Relaxed structures: WMo3Se2Te6

In WMo3Se2Te6, one Se atom in 6 was replaced by P, Br or I. All runs used one cell of 36 atoms, in which the atoms and the lattice relaxed.

P substituting for Se in WMo3Se2Te6 (P-6m2), 1 in 6, relaxed in rev-vdW-DF2 (VASP):
{"group": "P31m", "cell": {"a": 6.029, "c": 27.273}, "sites": [["Mo", "1a", 0, 0, 0.002], ["Mo", "2b", "1/3", "2/3", 0.0024], ["Mo", "3c", 0, 0.3268, 0.238], ["Mo", "3c", 0, 0.3333, 0.7597], ["P", "1a", 0, 0, 0.1857], ["Se", "1a", 0, 0, 0.8184], ["Se", "2b", "1/3", "2/3", 0.1808], ["Se", "2b", "1/3", "2/3", 0.8183], ["Te", "1a", 0, 0, 0.3072], ["Te", "1a", 0, 0, 0.6919], ["Te", "2b", "1/3", "2/3", 0.3058], ["Te", "2b", "1/3", "2/3", 0.6919], ["Te", "3c", 0, 0.3314, 0.0696], ["Te", "3c", 0, 0.3333, 0.5665], ["Te", "3c", 0, 0.3335, 0.4311], ["Te", "3c", 0, 0.3339, 0.9351], ["W", "1a", 0, 0, 0.4989], ["W", "2b", "1/3", "2/3", 0.4989]]}

Br substituting for Se in WMo3Se2Te6 (P-6m2), 1 in 6, spin-polarized, relaxed in rev-vdW-DF2 (VASP):
{"group": "P31m", "cell": {"a": 6.028, "c": 27.617}, "sites": [["Br", "1a", 0, 0, 0.1851], ["Mo", "1a", 0, 0, 0.9996], ["Mo", "2b", "1/3", "2/3", 0.9997], ["Mo", "3c", 0, 0.3334, 0.7576], ["Mo", "3c", 0, 0.3568, 0.2429], ["Se", "1a", 0, 0, 0.8157], ["Se", "2b", "1/3", "2/3", 0.1833], ["Se", "2b", "1/3", "2/3", 0.8157], ["Te", "1a", 0, 0, 0.3064], ["Te", "1a", 0, 0, 0.6907], ["Te", "2b", "1/3", "2/3", 0.3123], ["Te", "2b", "1/3", "2/3", 0.6907], ["Te", "3c", 0, 0.3327, 0.4332], ["Te", "3c", 0, 0.3333, 0.066], ["Te", "3c", 0, 0.3335, 0.9331], ["Te", "3c", 0, 0.3336, 0.5669], ["W", "1a", 0, 0, 0.5002], ["W", "2b", "1/3", "2/3", 0.5]]}

I substituting for Se in WMo3Se2Te6 (P-6m2), 1 in 6, spin-polarized, relaxed in rev-vdW-DF2 (VASP):
{"group": "P31m", "cell": {"a": 6.039, "c": 27.726}, "sites": [["I", "1a", 0, 0, 0.1822], ["Mo", "1a", 0, 0, 0.998], ["Mo", "2b", "1/3", "2/3", 0.9978], ["Mo", "3c", 0, 0.3335, 0.7572], ["Mo", "3c", 0, 0.3654, 0.2449], ["Se", "1a", 0, 0, 0.8149], ["Se", "2b", "1/3", "2/3", 0.1847], ["Se", "2b", "1/3", "2/3", 0.815], ["Te", "1a", 0, 0, 0.306], ["Te", "1a", 0, 0, 0.6906], ["Te", "2b", "1/3", "2/3", 0.3149], ["Te", "2b", "1/3", "2/3", 0.6906], ["Te", "3c", 0, 0.3325, 0.4346], ["Te", "3c", 0, 0.3332, 0.9317], ["Te", "3c", 0, 0.3337, 0.5675], ["Te", "3c", 0, 0.3344, 0.0639], ["W", "1a", 0, 0, 0.5012], ["W", "2b", "1/3", "2/3", 0.501]]}
